Relaxed structures: Co2MnGa

In Co2MnGa, every Co atom was replaced by Fe or Rh. Each began in the structure of Co2MnGa, and the atoms and the lattice relaxed within its symmetry.

Rh2MnGa (Fm-3m), spin-polarized, relaxed in PBEsol (GPAW):
{"group": "Fm-3m", "cell": {"a": 5.989}, "sites": [["Ga", "4a", 0, 0, 0], ["Mn", "4b", 0, 0, 0.5], ["Rh", "8c", 0.25, 0.25, 0.25]]}

Rh2MnGa (Fm-3m), spin-polarized, relaxed in AM05 (VASP):
{"group": "Fm-3m", "cell": {"a": 5.962}, "sites": [["Ga", "4a", 0, 0, 0], ["Mn", "4b", 0, 0, 0.5], ["Rh", "8c", 0.25, 0.25, 0.25]]}

Rh2MnGa (Fm-3m), held on the lattice of Co2MnGa, spin-polarized, relaxed in PBEsol (GPAW):
{"group": "Fm-3m", "cell": {"a": 5.656}, "sites": [["Ga", "4a", 0, 0, 0], ["Mn", "4b", 0, 0, 0.5], ["Rh", "8c", 0.25, 0.25, 0.25]]}

Rh2MnGa (Fm-3m), held on the lattice of Co2MnGa, spin-polarized, relaxed in AM05 (VASP):
{"group": "Fm-3m", "cell": {"a": 5.626}, "sites": [["Ga", "4a", 0, 0, 0], ["Mn", "4b", 0, 0, 0.5], ["Rh", "8c", 0.25, 0.25, 0.25]]}
